Relaxed structures: InGaAl2P4

In InGaAl2P4, one In atom in 4 was replaced by Sn, Hg or Pb. All runs used one cell of 32 atoms, in which the atoms and the lattice relaxed.

InGaAl2P4 (Pm), relaxed in PBE (VASP):
{"group": "Pm", "cell": {"a": 6.878, "b": 3.968, "c": 6.889, "beta": 109.51}, "sites": [["Al", "1a", 0.9992, 0, 0.9996], ["Al", "1b", 0.9995, 0.5, 0.4994], ["Ga", "1a", 0.4999, 0, 0.5001], ["In", "1b", 0.5011, 0.5, 0.9996], ["P", "1a", 0.3632, 0, 0.1358], ["P", "1a", 0.8761, 0, 0.6253], ["P", "1b", 0.3689, 0.5, 0.6096], ["P", "1b", 0.8922, 0.5, 0.1305]]}

Sn substituting for In in InGaAl2P4 (Pm), 1 in 4, relaxed in PBE (VASP):
32
Lattice="4.632 0 6.5364 -6.896 7.9242 -0.0366 -6.896 -7.9242 -0.0366" pbc="T T T"
Al -6.885 -0.013 -0.025
Al -6.885 3.975 -0.025
P -7.942 -5.943 0.823
P -4.694 -3.979 0.845
P -7.925 -1.99 0.822
P -11.59 0.017 0.808
P -7.925 5.952 0.822
P -4.695 -0.009 0.853
P -7.886 1.981 0.884
P -4.695 3.971 0.853
Ga -4.586 -7.909 3.235
Ga -4.586 -3.977 3.235
Al -8.034 -1.991 3.22
Ga -4.586 -0.017 3.222
Ga -4.586 3.979 3.222
Al -1.138 -1.971 3.257
Al -8.072 1.981 3.251
Al -1.141 1.981 3.259
P -5.752 -5.943 3.939
P -5.745 -1.991 3.923
P -5.787 1.981 3.86
P -5.745 5.953 3.923
P -9.183 -0.01 4.032
P -2.287 -3.952 4.069
P -2.288 0.006 4.077
P -2.288 3.957 4.077
Sn -5.643 1.981 6.42
Al -2.268 -7.91 6.495
Al -2.268 -3.977 6.495
In -5.674 -1.983 6.458
In 1.223 -1.979 6.494
In 1.2 1.981 6.511

Hg substituting for In in InGaAl2P4 (Pm), 1 in 4, relaxed in PBE (VASP):
32
Lattice="4.5719 0 6.4798 -6.8981 7.8864 0.0285 -6.8981 -7.8864 0.0285" pbc="T T T"
Al -6.905 -3.938 0.031
Al -0.007 -0.005 0.002
P -7.951 -5.915 0.887
P -4.726 -3.974 0.916
P -7.951 -1.959 0.887
P -11.624 0.031 0.945
P -4.701 -0.02 0.888
P -7.924 1.972 0.887
P -4.701 3.963 0.888
P -7.951 5.903 0.887
Ga 2.281 -0.005 3.242
Ga -4.617 -3.939 3.271
Al -8.067 -1.966 3.282
Al -1.169 -1.978 3.253
Ga -4.616 0.013 3.26
Al -8.059 1.972 3.277
Al -1.171 1.972 3.255
Ga -4.616 3.93 3.26
P -5.775 -5.915 3.99
P -5.775 -1.959 3.988
P -5.764 1.972 3.975
P -5.775 5.903 3.988
P -2.315 -3.945 4.079
P -9.213 0.002 4.107
P -2.313 -0.002 4.07
P -2.313 3.945 4.07
In 1.136 -2.02 6.49
In -5.762 -1.923 6.518
Al -2.329 0.011 6.502
Hg -5.722 1.972 6.5
In 1.134 1.972 6.491
Al -2.329 3.933 6.502

Pb substituting for In in InGaAl2P4 (Pm), 1 in 4, relaxed in PBE (VASP):
32
Lattice="4.6267 0 6.531 -6.921 7.9438 -0.0134 -6.921 -7.9438 -0.0134" pbc="T T T"
Al -6.948 -3.973 -0.007
Al -6.887 -0.02 -0.003
Al -0.027 0.001 0.007
Al -6.887 3.992 -0.003
P -4.687 -0.022 0.849
P -4.687 3.994 0.849
P -7.976 -5.958 0.852
P -4.76 -3.943 0.897
P -7.966 -1.978 0.852
P -11.681 -0.029 0.884
P -7.818 1.986 0.941
P -7.966 5.95 0.852
Ga -4.606 -0.023 3.216
Ga -4.606 3.995 3.216
Ga -4.631 -3.975 3.273
Al -8.077 -1.989 3.255
Al -1.156 -1.983 3.269
Ga 2.29 0.003 3.286
Al -8.126 1.986 3.292
Al -1.156 1.986 3.268
P -5.814 1.986 3.787
P -5.787 -5.958 3.969
P -5.783 -1.978 3.957
P -5.783 5.95 3.957
P -2.318 -3.961 4.09
P -9.239 -0.011 4.077
P -2.307 0.004 4.087
P -2.307 3.968 4.087
Pb -5.665 1.986 6.441
In -5.722 -1.965 6.49
In 1.199 -2.007 6.503
In 1.182 1.986 6.517
